Relaxed structures: K2NbRuO6

One point defect at a time was put into K2NbRuO6: O vacancy; K vacancy; C interstitial. The perfect cell has 30 atoms. Its lattice was held, and the atoms relaxed.

K2NbRuO6 (Fm-3m), relaxed in r2SCAN+rVV10:
{"group": "Fm-3m", "cell": {"a": 7.839}, "sites": [["K", "8c", 0.25, 0.25, 0.25], ["Nb", "4b", 0, 0, 0.5], ["O", "24e", 0, 0, 0.2469], ["Ru", "4a", 0, 0, 0]]}

A neutral O vacancy in K2NbRuO6 (Fm-3m), 30-atom cell, relaxed in r2SCAN:
{"group": "Fmm2", "cell": {"a": 7.859, "b": 23.578, "c": 7.859}, "sites": [["K", "8b", 0.25, 0.25, 0.4174], ["K", "16e", 0.2474, 0.0866, 0.4179], ["Nb", "4a", 0, 0, 0.1881], ["Nb", "8c", 0, 0.169, 0.6684], ["O", "4a", 0, 0, 0.4196], ["O", "8c", 0, 0.08, 0.6793], ["O", "8c", 0, 0.0818, 0.1561], ["O", "8c", 0, 0.1644, 0.4157], ["O", "8c", 0, 0.1672, 0.9188], ["O", "8c", 0, 0.2492, 0.1683], ["O", "8d", 0.2456, 0, 0.1517], ["O", "16e", 0.248, 0.1662, 0.167], ["Ru", "4a", 0, 0, 0.6564], ["Ru", "8c", 0, 0.1661, 0.166]]}

A neutral O vacancy in K2NbRuO6 (Fm-3m), 30-atom cell, relaxed in PBEsol:
{"group": "Fmm2", "cell": {"a": 7.83, "b": 23.491, "c": 7.83}, "sites": [["K", "8b", 0.25, 0.25, 0.4175], ["K", "16e", 0.2476, 0.0864, 0.4177], ["Nb", "4a", 0, 0, 0.1858], ["Nb", "8c", 0, 0.1686, 0.6685], ["O", "4a", 0, 0, 0.4186], ["O", "8c", 0, 0.0802, 0.6785], ["O", "8c", 0, 0.0824, 0.1573], ["O", "8c", 0, 0.1645, 0.4153], ["O", "8c", 0, 0.1671, 0.9194], ["O", "8c", 0, 0.249, 0.1684], ["O", "8d", 0.2468, 0, 0.1519], ["O", "16e", 0.2476, 0.1662, 0.1671], ["Ru", "4a", 0, 0, 0.6562], ["Ru", "8c", 0, 0.1662, 0.1664]]}

A neutral O vacancy in K2NbRuO6 (Fm-3m), 30-atom cell, relaxed in r2SCAN+rVV10:
{"group": "Fmm2", "cell": {"a": 7.839, "b": 23.517, "c": 7.839}, "sites": [["K", "8b", 0.25, 0.25, 0.4172], ["K", "16e", 0.2473, 0.0864, 0.4178], ["Nb", "4a", 0, 0, 0.1879], ["Nb", "8c", 0, 0.1688, 0.6682], ["O", "4a", 0, 0, 0.4201], ["O", "8c", 0, 0.0802, 0.6794], ["O", "8c", 0, 0.0819, 0.1555], ["O", "8c", 0, 0.1644, 0.4153], ["O", "8c", 0, 0.1672, 0.9188], ["O", "8c", 0, 0.2491, 0.1682], ["O", "8d", 0.2461, 0, 0.1526], ["O", "16e", 0.2478, 0.1662, 0.1668], ["Ru", "4a", 0, 0, 0.6579], ["Ru", "8c", 0, 0.1662, 0.1658]]}

A neutral K vacancy in K2NbRuO6 (Fm-3m), 30-atom cell, relaxed in r2SCAN:
{"group": "I-4m2", "cell": {"a": 5.557, "c": 23.578}, "sites": [["K", "2d", 0, 0.5, 0.75], ["K", "4f", 0, 0.5, 0.0851], ["K", "4f", 0, 0.5, 0.5837], ["Nb", "2a", 0, 0, 0], ["Nb", "4e", 0, 0, 0.3304], ["O", "4e", 0, 0, 0.0844], ["O", "4e", 0, 0, 0.2485], ["O", "4e", 0, 0, 0.4182], ["O", "8g", 0.2468, 0.2468, 0.5], ["O", "16j", 0.2444, 0.2473, 0.8332], ["Ru", "2b", 0, 0, 0.5], ["Ru", "4e", 0, 0, 0.1673]]}

A neutral K vacancy in K2NbRuO6 (Fm-3m), 30-atom cell, relaxed in PBEsol:
{"group": "I-4m2", "cell": {"a": 5.537, "c": 23.491}, "sites": [["K", "2d", 0, 0.5, 0.75], ["K", "4f", 0, 0.5, 0.0851], ["K", "4f", 0, 0.5, 0.5838], ["Nb", "2a", 0, 0, 0], ["Nb", "4e", 0, 0, 0.3309], ["O", "4e", 0, 0, 0.0845], ["O", "4e", 0, 0, 0.2484], ["O", "4e", 0, 0, 0.418], ["O", "8g", 0.2465, 0.2465, 0.5], ["O", "16j", 0.2443, 0.247, 0.8332], ["Ru", "2b", 0, 0, 0.5], ["Ru", "4e", 0, 0, 0.1675]]}

A neutral K vacancy in K2NbRuO6 (Fm-3m), 30-atom cell, relaxed in r2SCAN+rVV10:
{"group": "I-4m2", "cell": {"a": 5.543, "c": 23.517}, "sites": [["K", "2b", 0, 0, 0.5], ["K", "4e", 0, 0, 0.165], ["K", "4e", 0, 0, 0.3337], ["Nb", "2d", 0, 0.5, 0.75], ["Nb", "4f", 0, 0.5, 0.0805], ["O", "4f", 0, 0.5, 0.1681], ["O", "4f", 0, 0.5, 0.5016], ["O", "4f", 0, 0.5, 0.6656], ["O", "8h", 0.2467, 0.2533, 0.25], ["O", "16j", 0.2444, 0.2528, 0.5833], ["Ru", "2c", 0, 0.5, 0.25], ["Ru", "4f", 0, 0.5, 0.5827]]}

A neutral C interstitial in K2NbRuO6 (Fm-3m), 30-atom cell, relaxed in r2SCAN:
31
Lattice="-3.9297 0 3.9297 -3.9297 0 -3.9297 0 -11.7892 3.9297" pbc="T T T"
O -3.88 -3.859 -1.991
Nb -3.816 -7.905 -0.114
O -3.801 -5.973 -0.129
Ru -3.962 -11.756 0.032
O -3.884 -9.833 -0.045
O -5.847 -3.902 -0.044
Ru -3.882 -3.907 -0.048
O -1.939 -3.859 -0.05
O -3.936 -1.974 0.007
O -5.947 -0.024 0.043
Nb -3.993 -0.102 0.064
O -4.026 -7.977 1.816
K -1.817 -5.672 1.817
K -5.827 -5.749 1.897
O -3.885 -3.902 1.917
O -3.982 -11.742 2.011
K -5.886 -9.908 1.956
K -5.918 -1.93 1.988
K -1.952 -1.924 1.952
O -3.973 -0.024 2.018
K -2.107 -10.017 2.107
Ru -3.388 -7.344 3.388
Nb -3.88 -3.745 3.88
O -2.011 -11.742 3.982
O -1.816 -7.977 4.026
O -3.966 -5.746 3.966
O -3.952 -1.863 3.952
O -5.758 -8.065 4.135
O -4.165 -9.729 4.165
C -4.49 -8.484 4.49
O -4.135 -8.065 5.758

A neutral C interstitial in K2NbRuO6 (Fm-3m), 30-atom cell, relaxed in PBEsol:
31
Lattice="-3.9151 0 3.9151 -3.9151 0 -3.9151 0 -11.7454 3.9151" pbc="T T T"
O -3.864 -3.848 -1.982
Nb -3.797 -7.874 -0.118
O -3.79 -5.938 -0.125
O -1.933 -3.848 -0.051
Ru -3.948 -11.711 0.033
O -3.871 -9.796 -0.045
O -5.82 -3.886 -0.045
Ru -3.868 -3.894 -0.047
O -3.919 -1.975 0.004
O -5.929 -0.024 0.044
Nb -3.979 -0.098 0.064
O -4.02 -7.952 1.811
K -1.808 -5.639 1.808
K -5.864 -9.878 1.949
K -5.804 -5.719 1.888
O -3.87 -3.886 1.905
K -1.944 -1.917 1.944
O -3.968 -11.697 2.001
K -5.896 -1.922 1.981
O -3.959 -0.024 2.014
K -2.1 -9.986 2.1
Ru -3.37 -7.318 3.37
O -3.948 -5.725 3.948
Nb -3.866 -3.73 3.866
O -3.94 -1.85 3.94
O -2.001 -11.697 3.968
O -1.811 -7.952 4.02
O -4.149 -9.702 4.149
O -5.74 -8.035 4.121
C -4.473 -8.455 4.473
O -4.121 -8.035 5.74

A neutral C interstitial in K2NbRuO6 (Fm-3m), 30-atom cell, relaxed in r2SCAN+rVV10:
31
Lattice="-3.9195 0 3.9195 -3.9195 0 -3.9195 0 -11.7584 3.9195" pbc="T T T"
O -3.871 -3.851 -1.982
O -3.867 -9.807 -0.052
Nb -3.8 -7.883 -0.119
O -3.799 -5.955 -0.12
Ru -3.951 -11.726 0.032
O -5.832 -3.892 -0.042
Ru -3.875 -3.895 -0.044
O -1.937 -3.851 -0.048
O -3.925 -1.967 0.006
O -5.933 -0.024 0.042
Nb -3.982 -0.094 0.062
O -4.029 -7.979 1.814
K -1.813 -5.654 1.813
K -5.815 -5.745 1.895
O -3.878 -3.892 1.913
K -1.948 -1.919 1.948
O -3.97 -11.708 2.003
K -5.872 -9.884 1.953
K -5.902 -1.924 1.983
O -3.962 -0.024 2.013
K -2.098 -9.985 2.098
Ru -3.361 -7.318 3.361
Nb -3.873 -3.738 3.873
O -3.945 -1.857 3.945
O -2.003 -11.708 3.97
O -1.814 -7.979 4.029
O -3.959 -5.735 3.959
O -5.742 -8.033 4.122
O -4.155 -9.703 4.155
C -4.469 -8.451 4.469
O -4.122 -8.033 5.742
